Relaxed structures: Zr3SSe4Te

In Zr3SSe4Te, one S atom in 4 was replaced by P, As or I. All runs used one cell of 36 atoms, in which the atoms and the lattice relaxed.

Zr3SSe4Te (P3m1), relaxed in r2SCAN+rVV10:
{"group": "P3m1", "cell": {"a": 3.799, "c": 18.74}, "sites": [["S", "1b", "1/3", "2/3", 0.9131], ["Se", "1a", 0, 0, 0.4221], ["Se", "1a", 0, 0, 0.7516], ["Se", "1b", "1/3", "2/3", 0.255], ["Se", "1b", "1/3", "2/3", 0.5846], ["Te", "1a", 0, 0, 0.0847], ["Zr", "1c", "2/3", "1/3", 0.3387], ["Zr", "1c", "2/3", "1/3", 0.668], ["Zr", "1c", "2/3", "1/3", 0.9824]]}

Zr3SSe4Te (P3m1), relaxed in HSE06+D3(BJ):
{"group": "P3m1", "cell": {"a": 3.73, "c": 17.963}, "sites": [["S", "1c", "2/3", "1/3", 0.9102], ["Se", "1b", "1/3", "2/3", 0.4252], ["Se", "1b", "1/3", "2/3", 0.7555], ["Se", "1c", "2/3", "1/3", 0.2498], ["Se", "1c", "2/3", "1/3", 0.5803], ["Te", "1b", "1/3", "2/3", 0.0897], ["Zr", "1a", 0, 0, 0.3378], ["Zr", "1a", 0, 0, 0.6679], ["Zr", "1a", 0, 0, 0.9835]]}

P substituting for S in Zr3SSe4Te (P3m1), 1 in 4, relaxed in r2SCAN+D3(BJ):
{"group": "P3m1", "cell": {"a": 7.574, "c": 18.754}, "sites": [["P", "1a", 0, 0, 0.0904], ["S", "3d", 0.501, 0.0019, 0.0878], ["Se", "1a", 0, 0, 0.4155], ["Se", "1a", 0, 0, 0.744], ["Se", "1b", "1/3", "2/3", 0.2485], ["Se", "1b", "1/3", "2/3", 0.5769], ["Se", "3d", 0, 0.5, 0.7439], ["Se", "3d", 0.3329, 0.1664, 0.2484], ["Se", "3d", 0.3333, 0.1666, 0.5769], ["Se", "3d", 0.5001, 0.0001, 0.4154], ["Te", "1b", "1/3", "2/3", 0.9147], ["Te", "3d", 0.3343, 0.1671, 0.9147], ["Zr", "1c", "2/3", "1/3", 0.0194], ["Zr", "1c", "2/3", "1/3", 0.3317], ["Zr", "1c", "2/3", "1/3", 0.6604], ["Zr", "3d", 0.164, 0.3281, 0.02], ["Zr", "3d", 0.1667, 0.3333, 0.332], ["Zr", "3d", 0.1667, 0.3333, 0.6603]]}

P substituting for S in Zr3SSe4Te (P3m1), 1 in 4, relaxed in rVV10:
{"group": "P3m1", "cell": {"a": 7.649, "c": 18.772}, "sites": [["P", "1a", 0, 0, 0.0915], ["S", "3d", 0.5009, 0.0018, 0.0886], ["Se", "1a", 0, 0, 0.417], ["Se", "1a", 0, 0, 0.7457], ["Se", "1b", "1/3", "2/3", 0.2469], ["Se", "1b", "1/3", "2/3", 0.5754], ["Se", "3d", 0.0001, 0.5, 0.7456], ["Se", "3d", 0.3328, 0.1664, 0.2469], ["Se", "3d", 0.3333, 0.1667, 0.5754], ["Se", "3d", 0.5001, 0.0002, 0.4169], ["Te", "1b", "1/3", "2/3", 0.9133], ["Te", "3d", 0.3342, 0.1671, 0.9132], ["Zr", "1c", "2/3", "1/3", 0.0198], ["Zr", "1c", "2/3", "1/3", 0.3316], ["Zr", "1c", "2/3", "1/3", 0.6606], ["Zr", "3d", 0.1639, 0.3277, 0.0203], ["Zr", "3d", 0.1667, 0.3333, 0.6604], ["Zr", "3d", 0.1667, 0.3333, 0.332]]}

P substituting for S in Zr3SSe4Te (P3m1), 1 in 4, relaxed in r2SCAN+rVV10:
{"group": "P3m1", "cell": {"a": 7.581, "c": 18.817}, "sites": [["P", "1a", 0, 0, 0.0903], ["S", "3d", 0.5009, 0.0019, 0.0877], ["Se", "1a", 0, 0, 0.4153], ["Se", "1a", 0, 0, 0.7438], ["Se", "1b", "1/3", "2/3", 0.2487], ["Se", "1b", "1/3", "2/3", 0.577], ["Se", "3d", 0.333, 0.1665, 0.2487], ["Se", "3d", 0.3333, 0.1666, 0.577], ["Se", "3d", 0.5, 0, 0.7437], ["Se", "3d", 0.5, 0.0001, 0.4153], ["Te", "1b", "1/3", "2/3", 0.9149], ["Te", "3d", 0.3343, 0.1672, 0.9149], ["Zr", "1c", "2/3", "1/3", 0.0194], ["Zr", "1c", "2/3", "1/3", 0.3318], ["Zr", "1c", "2/3", "1/3", 0.6603], ["Zr", "3d", 0.164, 0.3281, 0.02], ["Zr", "3d", 0.1666, 0.3333, 0.332], ["Zr", "3d", "1/6", 0.3333, 0.6603]]}

P substituting for S in Zr3SSe4Te (P3m1), 1 in 4, relaxed in HSE06+D3(BJ):
{"group": "P3m1", "cell": {"a": 7.437, "c": 18.02}, "sites": [["P", "1a", 0, 0, 0.094], ["S", "3d", 0.5009, 0.0019, 0.0909], ["Se", "1a", 0, 0, 0.4195], ["Se", "1a", 0, 0, 0.7491], ["Se", "1b", "1/3", "2/3", 0.2444], ["Se", "1b", "1/3", "2/3", 0.5737], ["Se", "3d", 0.0001, 0.5, 0.7489], ["Se", "3d", 0.3322, 0.1661, 0.2442], ["Se", "3d", 0.3333, 0.1667, 0.5737], ["Se", "3d", 0.5002, 0.0005, 0.4193], ["Te", "1b", "1/3", "2/3", 0.9103], ["Te", "3d", 0.3341, 0.1671, 0.91], ["Zr", "1c", "2/3", "1/3", 0.0186], ["Zr", "1c", "2/3", "1/3", 0.3313], ["Zr", "1c", "2/3", "1/3", 0.6613], ["Zr", "3d", 0.1641, 0.3283, 0.0192], ["Zr", "3d", 0.1666, 0.3333, 0.3319], ["Zr", "3d", 0.1667, 0.3333, 0.6612]]}

As substituting for S in Zr3SSe4Te (P3m1), 1 in 4, relaxed in r2SCAN+D3(BJ):
{"group": "P3m1", "cell": {"a": 7.58, "c": 18.799}, "sites": [["As", "1a", 0, 0, 0.0958], ["S", "3d", 0.501, 0.0019, 0.0869], ["Se", "1a", 0, 0, 0.4156], ["Se", "1a", 0, 0, 0.7437], ["Se", "1b", "1/3", "2/3", 0.2491], ["Se", "1b", "1/3", "2/3", 0.5771], ["Se", "3d", 0.3331, 0.1665, 0.2492], ["Se", "3d", 0.3333, 0.1666, 0.577], ["Se", "3d", 0.5, 0, 0.7436], ["Se", "3d", 0.5, 0, 0.4157], ["Te", "1b", "1/3", "2/3", 0.9135], ["Te", "3d", 0.3337, 0.1669, 0.9143], ["Zr", "1c", "2/3", "1/3", 0.0185], ["Zr", "1c", "2/3", "1/3", 0.3323], ["Zr", "1c", "2/3", "1/3", 0.6603], ["Zr", "3d", 0.1658, 0.3316, 0.0186], ["Zr", "3d", 0.1667, 0.3333, 0.6603], ["Zr", "3d", 0.1667, 0.3334, 0.3325]]}

As substituting for S in Zr3SSe4Te (P3m1), 1 in 4, relaxed in rVV10:
{"group": "P3m1", "cell": {"a": 7.656, "c": 18.794}, "sites": [["As", "1a", 0, 0, 0.0976], ["S", "3d", 0.5009, 0.0019, 0.0876], ["Se", "1a", 0, 0, 0.4174], ["Se", "1a", 0, 0, 0.7455], ["Se", "1b", "1/3", "2/3", 0.2475], ["Se", "1b", "1/3", "2/3", 0.5756], ["Se", "3d", 0.0001, 0.5, 0.7454], ["Se", "3d", 0.3328, 0.1664, 0.2476], ["Se", "3d", 0.3334, 0.1667, 0.5756], ["Se", "3d", 0.5001, 0.0003, 0.4173], ["Te", "1b", "1/3", "2/3", 0.9118], ["Te", "3d", 0.3335, 0.1667, 0.9126], ["Zr", "1c", "2/3", "1/3", 0.0187], ["Zr", "1c", "2/3", "1/3", 0.3321], ["Zr", "1c", "2/3", "1/3", 0.6606], ["Zr", "3d", 0.1659, 0.3319, 0.0186], ["Zr", "3d", 0.1666, 0.3333, 0.6604], ["Zr", "3d", 0.1667, 0.3335, 0.3326]]}

As substituting for S in Zr3SSe4Te (P3m1), 1 in 4, relaxed in r2SCAN+rVV10:
{"group": "P3m1", "cell": {"a": 7.587, "c": 18.845}, "sites": [["As", "1a", 0, 0, 0.0957], ["S", "3d", 0.501, 0.0019, 0.0867], ["Se", "1a", 0, 0, 0.4156], ["Se", "1a", 0, 0, 0.7435], ["Se", "1b", "1/3", "2/3", 0.2492], ["Se", "1b", "1/3", "2/3", 0.5772], ["Se", "3d", 0, 0.5, 0.4156], ["Se", "3d", 0.3331, 0.1666, 0.2494], ["Se", "3d", 0.3333, 0.1666, 0.5771], ["Se", "3d", 0.5, 0, 0.7434], ["Te", "1b", "1/3", "2/3", 0.9137], ["Te", "3d", 0.3337, 0.1669, 0.9144], ["Zr", "1c", "2/3", "1/3", 0.0185], ["Zr", "1c", "2/3", "1/3", 0.3324], ["Zr", "1c", "2/3", "1/3", 0.6603], ["Zr", "3d", 0.1658, 0.3316, 0.0186], ["Zr", "3d", 0.1667, 0.3333, 0.6602], ["Zr", "3d", 0.1667, 0.3334, 0.3325]]}

As substituting for S in Zr3SSe4Te (P3m1), 1 in 4, relaxed in HSE06+D3(BJ):
{"group": "P3m1", "cell": {"a": 7.442, "c": 18.037}, "sites": [["As", "1a", 0, 0, 0.0994], ["S", "3d", 0.5008, 0.0017, 0.09], ["Se", "1a", 0, 0, 0.4198], ["Se", "1a", 0, 0, 0.7489], ["Se", "1b", "1/3", "2/3", 0.2449], ["Se", "1b", "1/3", "2/3", 0.5738], ["Se", "3d", 0, 0.5, 0.7488], ["Se", "3d", 0.3324, 0.1662, 0.2449], ["Se", "3d", 0.3333, 0.1667, 0.5738], ["Se", "3d", 0.5002, 0.0004, 0.4197], ["Te", "1b", "1/3", "2/3", 0.9088], ["Te", "3d", 0.3338, 0.1669, 0.9093], ["Zr", "1c", "2/3", "1/3", 0.0177], ["Zr", "1c", "2/3", "1/3", 0.3319], ["Zr", "1c", "2/3", "1/3", 0.6613], ["Zr", "3d", 0.166, 0.3319, 0.0175], ["Zr", "3d", 0.1667, 0.3333, 0.6612], ["Zr", "3d", 0.1667, 0.3334, 0.3324]]}

I substituting for S in Zr3SSe4Te (P3m1), 1 in 4, relaxed in r2SCAN+D3(BJ):
{"group": "P3m1", "cell": {"a": 7.605, "c": 19.005}, "sites": [["I", "1a", 0, 0, 0.1062], ["S", "3d", 0, 0.5, 0.0792], ["Se", "1a", 0, 0, 0.419], ["Se", "1a", 0, 0, 0.7435], ["Se", "1b", "1/3", "2/3", 0.2543], ["Se", "1b", "1/3", "2/3", 0.5794], ["Se", "3d", 0.0018, 0.5009, 0.42], ["Se", "3d", 0.3334, 0.1667, 0.5793], ["Se", "3d", 0.3366, 0.1683, 0.2558], ["Se", "3d", 0.5001, 0.0002, 0.7437], ["Te", "1b", "1/3", "2/3", 0.905], ["Te", "3d", 0.3303, 0.1651, 0.9106], ["Zr", "1c", "2/3", "1/3", 0.0095], ["Zr", "1c", "2/3", "1/3", 0.3396], ["Zr", "1c", "2/3", "1/3", 0.6612], ["Zr", "3d", 0.1666, 0.3331, 0.6612], ["Zr", "3d", 0.1669, 0.3337, 0.3373], ["Zr", "3d", 0.1749, 0.3498, 0.007]]}

I substituting for S in Zr3SSe4Te (P3m1), 1 in 4, relaxed in rVV10:
{"group": "P3m1", "cell": {"a": 7.674, "c": 19.024}, "sites": [["I", "1a", 0, 0, 0.1076], ["S", "3d", 0.5001, 0.0001, 0.081], ["Se", "1a", 0, 0, 0.42], ["Se", "1a", 0, 0, 0.7451], ["Se", "1b", "1/3", "2/3", 0.252], ["Se", "1b", "1/3", "2/3", 0.5777], ["Se", "3d", 0.0022, 0.5011, 0.4211], ["Se", "3d", 0.3334, 0.1667, 0.5775], ["Se", "3d", 0.3375, 0.1687, 0.2538], ["Se", "3d", 0.5001, 0.0003, 0.7452], ["Te", "1b", "1/3", "2/3", 0.9038], ["Te", "3d", 0.3303, 0.1652, 0.9097], ["Zr", "1c", "2/3", "1/3", 0.0109], ["Zr", "1c", "2/3", "1/3", 0.3397], ["Zr", "1c", "2/3", "1/3", 0.661], ["Zr", "3d", 0.1666, 0.3331, 0.6611], ["Zr", "3d", 0.1669, 0.3337, 0.3366], ["Zr", "3d", 0.1754, 0.3508, 0.008]]}

I substituting for S in Zr3SSe4Te (P3m1), 1 in 4, relaxed in r2SCAN+rVV10:
{"group": "P3m1", "cell": {"a": 7.611, "c": 19.053}, "sites": [["I", "1a", 0, 0, 0.1061], ["S", "3d", 0, 0.5, 0.079], ["Se", "1a", 0, 0, 0.4189], ["Se", "1a", 0, 0, 0.7435], ["Se", "1b", "1/3", "2/3", 0.2545], ["Se", "1b", "1/3", "2/3", 0.5795], ["Se", "3d", 0.0018, 0.5009, 0.4199], ["Se", "3d", 0.3334, 0.1667, 0.5794], ["Se", "3d", 0.3366, 0.1683, 0.2559], ["Se", "3d", 0.5001, 0.0002, 0.7436], ["Te", "1b", "1/3", "2/3", 0.9051], ["Te", "3d", 0.3303, 0.1651, 0.9107], ["Zr", "1c", "2/3", "1/3", 0.0095], ["Zr", "1c", "2/3", "1/3", 0.3397], ["Zr", "1c", "2/3", "1/3", 0.6613], ["Zr", "3d", 0.1666, 0.3332, 0.6613], ["Zr", "3d", 0.1668, 0.3337, 0.3373], ["Zr", "3d", 0.1749, 0.3498, 0.007]]}

I substituting for S in Zr3SSe4Te (P3m1), 1 in 4, relaxed in HSE06+D3(BJ):
{"group": "P3m1", "cell": {"a": 7.463, "c": 18.255}, "sites": [["I", "1a", 0, 0, 0.1082], ["S", "3d", 0.0005, 0.5003, 0.0834], ["Se", "1a", 0, 0, 0.4222], ["Se", "1a", 0, 0, 0.7486], ["Se", "1b", "1/3", "2/3", 0.2491], ["Se", "1b", "1/3", "2/3", 0.5763], ["Se", "3d", 0.0028, 0.5014, 0.4236], ["Se", "3d", 0.3331, 0.1666, 0.5759], ["Se", "3d", 0.3385, 0.1693, 0.2512], ["Se", "3d", 0.5003, 0.0006, 0.7487], ["Te", "1b", "1/3", "2/3", 0.9007], ["Te", "3d", 0.3312, 0.1656, 0.9064], ["Zr", "1c", "2/3", "1/3", 0.01], ["Zr", "1c", "2/3", "1/3", 0.34], ["Zr", "1c", "2/3", "1/3", 0.6618], ["Zr", "3d", 0.1665, 0.3331, 0.6621], ["Zr", "3d", 0.1669, 0.3338, 0.3363], ["Zr", "3d", 0.1745, 0.349, 0.0067]]}
